Relaxed structures: NbTiN2

Biaxial strain was applied to NbTiN2 in the (100) plane. Positive strain is tensile. Indices refer to the conventional cell of the ordered crystal (P4/mmm). On the cubic axes of the simpler crystal in which Ti and Nb aren't told apart, (100) is of the type {110}. The atoms and the rest of the lattice relaxed, so that the only stress is the imposed one.

NbTiN2 (P4/mmm), -2% biaxial strain in the (100) plane, relaxed in PBEsol (GPAW):
{"group": "Pmmm", "cell": {"a": 2.977, "b": 3.088, "c": 4.218}, "sites": [["N", "1a", 0, 0, 0], ["N", "1h", 0.5, 0.5, 0.5], ["Nb", "1c", 0, 0, 0.5], ["Ti", "1f", 0.5, 0.5, 0]]}

NbTiN2 (P4/mmm), -1% biaxial strain in the (100) plane, relaxed in PBEsol (GPAW):
{"group": "Pmmm", "cell": {"a": 3.008, "b": 3.061, "c": 4.261}, "sites": [["N", "1a", 0, 0, 0], ["N", "1h", 0.5, 0.5, 0.5], ["Nb", "1c", 0, 0, 0.5], ["Ti", "1f", 0.5, 0.5, 0]]}

NbTiN2 (P4/mmm), +1% biaxial strain in the (100) plane, relaxed in PBEsol (GPAW):
{"group": "Pmmm", "cell": {"a": 3.018, "b": 3.069, "c": 4.347}, "sites": [["N", "1a", 0, 0, 0], ["N", "1h", 0.5, 0.5, 0.5], ["Nb", "1c", 0, 0, 0.5], ["Ti", "1f", 0.5, 0.5, 0]]}

NbTiN2 (P4/mmm), +2% biaxial strain in the (100) plane, relaxed in PBEsol (GPAW):
{"group": "Pmmm", "cell": {"a": 2.998, "b": 3.099, "c": 4.39}, "sites": [["N", "1a", 0, 0, 0], ["N", "1h", 0.5, 0.5, 0.5], ["Nb", "1c", 0, 0, 0.5], ["Ti", "1f", 0.5, 0.5, 0]]}

NbTiN2 (P4/mmm), +2% biaxial strain in the (100) plane, other dimensions held, relaxed in PBEsol (GPAW):
{"group": "Pmmm", "cell": {"a": 3.038, "b": 3.099, "c": 4.39}, "sites": [["N", "1a", 0, 0, 0], ["N", "1h", 0.5, 0.5, 0.5], ["Nb", "1c", 0, 0, 0.5], ["Ti", "1f", 0.5, 0.5, 0]]}
